Relaxed structures: TiN

Hydrostatic pressure was applied to TiN. The atoms and the lattice relaxed at each pressure.

TiN (Fm-3m), at 2.5 GPa, relaxed in PBEsol (Quantum ESPRESSO):
{"group": "Fm-3m", "cell": {"a": 4.193}, "sites": [["N", "4b", 0, 0, 0.5], ["Ti", "4a", 0, 0, 0]]}

TiN (Fm-3m), at 2.5 GPa, relaxed in PBE (GPAW):
{"group": "Fm-3m", "cell": {"a": 4.24}, "sites": [["N", "4b", 0, 0, 0.5], ["Ti", "4a", 0, 0, 0]]}

TiN (Fm-3m), at 2.5 GPa, relaxed in r2SCAN (VASP):
{"group": "Fm-3m", "cell": {"a": 4.228}, "sites": [["N", "4b", 0, 0, 0.5], ["Ti", "4a", 0, 0, 0]]}

TiN (Fm-3m), at 5 GPa, relaxed in PBEsol (Quantum ESPRESSO):
{"group": "Fm-3m", "cell": {"a": 4.182}, "sites": [["N", "4b", 0, 0, 0.5], ["Ti", "4a", 0, 0, 0]]}

TiN (Fm-3m), at 5 GPa, relaxed in PBE (GPAW):
{"group": "Fm-3m", "cell": {"a": 4.228}, "sites": [["N", "4b", 0, 0, 0.5], ["Ti", "4a", 0, 0, 0]]}

TiN (Fm-3m), at 5 GPa, relaxed in r2SCAN (VASP):
{"group": "Fm-3m", "cell": {"a": 4.216}, "sites": [["N", "4b", 0, 0, 0.5], ["Ti", "4a", 0, 0, 0]]}

TiN (Fm-3m), at 7.5 GPa, relaxed in PBEsol (Quantum ESPRESSO):
{"group": "Fm-3m", "cell": {"a": 4.171}, "sites": [["N", "4b", 0, 0, 0.5], ["Ti", "4a", 0, 0, 0]]}

TiN (Fm-3m), at 7.5 GPa, relaxed in PBE (GPAW):
{"group": "Fm-3m", "cell": {"a": 4.217}, "sites": [["N", "4b", 0, 0, 0.5], ["Ti", "4a", 0, 0, 0]]}

TiN (Fm-3m), at 7.5 GPa, relaxed in r2SCAN (VASP):
{"group": "Fm-3m", "cell": {"a": 4.205}, "sites": [["N", "4b", 0, 0, 0.5], ["Ti", "4a", 0, 0, 0]]}

TiN (Fm-3m), at 10 GPa, relaxed in PBEsol (Quantum ESPRESSO):
{"group": "Fm-3m", "cell": {"a": 4.161}, "sites": [["N", "4b", 0, 0, 0.5], ["Ti", "4a", 0, 0, 0]]}

TiN (Fm-3m), at 10 GPa, relaxed in r2SCAN (VASP):
{"group": "Fm-3m", "cell": {"a": 4.195}, "sites": [["N", "4b", 0, 0, 0.5], ["Ti", "4a", 0, 0, 0]]}

TiN (Fm-3m), at 10 GPa, relaxed in vdW-DF-cx (SIESTA):
{"group": "Fm-3m", "cell": {"a": 4.181}, "sites": [["N", "4b", 0, 0, 0.5], ["Ti", "4a", 0, 0, 0]]}
